Relaxed structures: MgHg2ZnTe4

In MgHg2ZnTe4, every Hg atom was replaced by Cd or Pb. Each began in the structure of MgHg2ZnTe4, and the atoms and the lattice relaxed within its symmetry.

MgHg2ZnTe4 (R3m), relaxed in r2SCAN+rVV10+SOC (our DFT code):
{"group": "R3m", "cell": {"a": 4.518, "c": 44.198}, "sites": [["Hg", "3a", 0, 0, 0.252], ["Hg", "3a", 0, 0, 0.4992], ["Mg", "3a", 0, 0, 0.7481], ["Te", "3a", 0, 0, 0.1886], ["Te", "3a", 0, 0, 0.4355], ["Te", "3a", 0, 0, 0.6847], ["Te", "3a", 0, 0, 0.9412], ["Zn", "3a", 0, 0, 0.0007]]}

MgCd2ZnTe4 (R3m), relaxed in r2SCAN (our DFT code):
{"group": "R3m", "cell": {"a": 4.54, "c": 44.634}, "sites": [["Cd", "3a", 0, 0, 0.252], ["Cd", "3a", 0, 0, 0.499], ["Mg", "3a", 0, 0, 0.7479], ["Te", "3a", 0, 0, 0.1886], ["Te", "3a", 0, 0, 0.4355], ["Te", "3a", 0, 0, 0.685], ["Te", "3a", 0, 0, 0.9414], ["Zn", "3a", 0, 0, 0.0007]]}

MgCd2ZnTe4 (R3m), relaxed in PBEsol (our DFT code):
{"group": "R3m", "cell": {"a": 4.502, "c": 44.26}, "sites": [["Cd", "3a", 0, 0, 0.5007], ["Cd", "3a", 0, 0, 0.7481], ["Mg", "3a", 0, 0, 0.2522], ["Te", "3a", 0, 0, 0.0588], ["Te", "3a", 0, 0, 0.3154], ["Te", "3a", 0, 0, 0.5641], ["Te", "3a", 0, 0, 0.8113], ["Zn", "3a", 0, 0, 0.9994]]}

MgCd2ZnTe4 (R3m), relaxed in LDA (VASP):
{"group": "R3m", "cell": {"a": 4.458, "c": 43.828}, "sites": [["Cd", "3a", 0, 0, 0.2519], ["Cd", "3a", 0, 0, 0.4993], ["Mg", "3a", 0, 0, 0.7478], ["Te", "3a", 0, 0, 0.1887], ["Te", "3a", 0, 0, 0.436], ["Te", "3a", 0, 0, 0.6845], ["Te", "3a", 0, 0, 0.9412], ["Zn", "3a", 0, 0, 0.0006]]}

MgCd2ZnTe4 (R3m), relaxed in r2SCAN+rVV10+SOC (our DFT code):
{"group": "R3m", "cell": {"a": 4.514, "c": 44.41}, "sites": [["Cd", "3a", 0, 0, 0.252], ["Cd", "3a", 0, 0, 0.499], ["Mg", "3a", 0, 0, 0.7478], ["Te", "3a", 0, 0, 0.1887], ["Te", "3a", 0, 0, 0.4356], ["Te", "3a", 0, 0, 0.6849], ["Te", "3a", 0, 0, 0.9414], ["Zn", "3a", 0, 0, 0.0007]]}

MgPb2ZnTe4 (R3m), unstable to distortion according to a learned potential, relaxed in PBEsol (our DFT code):
{"group": "R3m", "cell": {"a": 4.453, "c": 51.433}, "sites": [["Mg", "3a", 0, 0, 0.2584], ["Pb", "3a", 0, 0, 0.508], ["Pb", "3a", 0, 0, 0.745], ["Te", "3a", 0, 0, 0.047], ["Te", "3a", 0, 0, 0.3142], ["Te", "3a", 0, 0, 0.5733], ["Te", "3a", 0, 0, 0.8096], ["Zn", "3a", 0, 0, 0.9945]]}

MgPb2ZnTe4 (R3m), unstable to distortion according to a learned potential, relaxed in LDA (VASP):
{"group": "R3m", "cell": {"a": 4.406, "c": 50.988}, "sites": [["Mg", "3a", 0, 0, 0.7415], ["Pb", "3a", 0, 0, 0.2547], ["Pb", "3a", 0, 0, 0.4917], ["Te", "3a", 0, 0, 0.1907], ["Te", "3a", 0, 0, 0.4269], ["Te", "3a", 0, 0, 0.6859], ["Te", "3a", 0, 0, 0.9533], ["Zn", "3a", 0, 0, 0.0055]]}

MgPb2ZnTe4 (R3m), unstable to distortion according to a learned potential, relaxed in r2SCAN+rVV10+SOC (our DFT code):
{"group": "R3m", "cell": {"a": 4.449, "c": 51.947}, "sites": [["Mg", "3a", 0, 0, 0.7414], ["Pb", "3a", 0, 0, 0.2554], ["Pb", "3a", 0, 0, 0.4918], ["Te", "3a", 0, 0, 0.1903], ["Te", "3a", 0, 0, 0.4259], ["Te", "3a", 0, 0, 0.686], ["Te", "3a", 0, 0, 0.9534], ["Zn", "3a", 0, 0, 0.0058]]}

MgPb2ZnTe4 (R3m), unstable to distortion according to a learned potential, relaxed in HSE06 (our DFT code):
{"group": "R3m", "cell": {"a": 4.507, "c": 52.121}, "sites": [["Mg", "3a", 0, 0, 0.7417], ["Pb", "3a", 0, 0, 0.2557], ["Pb", "3a", 0, 0, 0.4922], ["Te", "3a", 0, 0, 0.1898], ["Te", "3a", 0, 0, 0.4256], ["Te", "3a", 0, 0, 0.6861], ["Te", "3a", 0, 0, 0.9529], ["Zn", "3a", 0, 0, 0.006]]}

MgPb2ZnTe4 (R3m), held on the lattice of MgHg2ZnTe4, relaxed in r2SCAN (our DFT code):
{"group": "R3m", "cell": {"a": 4.552, "c": 44.552}, "sites": [["Mg", "3a", 0, 0, 0.7456], ["Pb", "3a", 0, 0, 0.2553], ["Pb", "3a", 0, 0, 0.4903], ["Te", "3a", 0, 0, 0.1879], ["Te", "3a", 0, 0, 0.4219], ["Te", "3a", 0, 0, 0.6853], ["Te", "3a", 0, 0, 0.9529], ["Zn", "3a", 0, 0, 0.0108]]}

MgPb2ZnTe4 (R3m), held on the lattice of MgHg2ZnTe4, relaxed in PBEsol (our DFT code):
{"group": "R3m", "cell": {"a": 4.518, "c": 44.179}, "sites": [["Mg", "3a", 0, 0, 0.2545], ["Pb", "3a", 0, 0, 0.5102], ["Pb", "3a", 0, 0, 0.7446], ["Te", "3a", 0, 0, 0.0465], ["Te", "3a", 0, 0, 0.3153], ["Te", "3a", 0, 0, 0.5788], ["Te", "3a", 0, 0, 0.8121], ["Zn", "3a", 0, 0, 0.9881]]}

MgPb2ZnTe4 (R3m), held on the lattice of MgHg2ZnTe4, relaxed in LDA (VASP):
{"group": "R3m", "cell": {"a": 4.478, "c": 43.776}, "sites": [["Mg", "3a", 0, 0, 0.7463], ["Pb", "3a", 0, 0, 0.2552], ["Pb", "3a", 0, 0, 0.489], ["Te", "3a", 0, 0, 0.1878], ["Te", "3a", 0, 0, 0.4202], ["Te", "3a", 0, 0, 0.6852], ["Te", "3a", 0, 0, 0.954], ["Zn", "3a", 0, 0, 0.0123]]}

MgPb2ZnTe4 (R3m), held on the lattice of MgHg2ZnTe4, relaxed in r2SCAN+rVV10+SOC (our DFT code):
{"group": "R3m", "cell": {"a": 4.518, "c": 44.195}, "sites": [["Mg", "3a", 0, 0, 0.2541], ["Pb", "3a", 0, 0, 0.5102], ["Pb", "3a", 0, 0, 0.7446], ["Te", "3a", 0, 0, 0.0468], ["Te", "3a", 0, 0, 0.3149], ["Te", "3a", 0, 0, 0.5788], ["Te", "3a", 0, 0, 0.812], ["Zn", "3a", 0, 0, 0.9885]]}

MgPb2ZnTe4 (R3m), held on the lattice of MgHg2ZnTe4, relaxed in HSE06 (our DFT code):
{"group": "R3m", "cell": {"a": 4.555, "c": 44.545}, "sites": [["Mg", "3a", 0, 0, 0.2544], ["Pb", "3a", 0, 0, 0.5096], ["Pb", "3a", 0, 0, 0.7446], ["Te", "3a", 0, 0, 0.0473], ["Te", "3a", 0, 0, 0.3146], ["Te", "3a", 0, 0, 0.5781], ["Te", "3a", 0, 0, 0.8122], ["Zn", "3a", 0, 0, 0.9891]]}
